Crystal record: CaSn2Ge2O9 (C2)

This crystal was modelled from CaGe4O9 (C2) by replacing 50% of the Ge by Sn in an ordered pattern.

Method
The geometry is from HSE06 (VASP, 520 eV cutoff) under symmetry constraints. Single-point runs followed with LAK (VASP). Values from r2SCAN (VASP) and the machine-learned potential MACE-MPA-0 follow a separate relaxation.

Computing times, on virtual CPUs of a shared AMD EPYC server
Method | k-points | One run
HSE06 (VASP) | 2×2×3 | 7.5 min on 16 CPUs
r2SCAN (VASP) | 5×5×6 | 3.7 min on 8 CPUs
LAK (VASP) | 5×5×6 | 12 min on 4 CPUs
MACE-MPA-0 | n/a | under 1 s on 1 CPU
One run is the wall time to compute the 14-atom cell from scratch, at fixed geometry with those k-points, plus any analysis of its bands, orbitals and charges, which differs between methods. Semilocal runs correct the energies, forces and stresses of HSE06 (VASP) for a coarse k-mesh, and a single run's time leaves them out.

The HSE06 k-mesh is coarse, which can put its gap about 0.1 eV off.

Structure
data_CaSn2Ge2O9
_symmetry_space_group_name_H-M 'C2'
_symmetry_Int_Tables_number 5
_cell_length_a 7.47
_cell_length_b 11.521
_cell_length_c 5.008
_cell_angle_alpha 90
_cell_angle_beta 118.08
_cell_angle_gamma 90
loop_
_atom_site_label
_atom_site_fract_x
_atom_site_fract_y
_atom_site_fract_z
O1 0 0.2215 0
O2 0.4324 0.3137 0.1891
O3 0.3625 0.083 0.1619
O4 0.1995 0.4259 0.5083
O5 0.265 0.1659 0.6495
Ca1 0 0.998 0
Ge1 0 0.6817 0
Ge2 0 0.5074 0.5
Sn1 0.2448 0.2785 0.3508

Ca has 7 O at 2.47 to 2.62 Å; Sn has 4 O at 1.93 to 1.97 Å.

Properties
Property | Method and value
Band gap (eV) | HSE06 gives 4.15, r2SCAN gives 2.91, LAK gives 3.16
Formation energy (eV/atom) | HSE06 gives −1.840, r2SCAN gives −1.960, MACE-MPA-0 gives −1.929
Volume per atom (Å³) | HSE06 gives 13.58, r2SCAN gives 13.61, MACE-MPA-0 gives 14.02
Harmonic-mean electron mass (m_e) | r2SCAN gives 0.337

In HSE06 the valence edge is mainly O p; the conduction edge is mainly Sn s and O s.

Stability
At 0 K, MACE-MPA-0 finds it unstable against strain. Its HSE06 energy of mixing from CaGe4O9 and CaSn4O9 in the C2 structure is +51 meV/atom.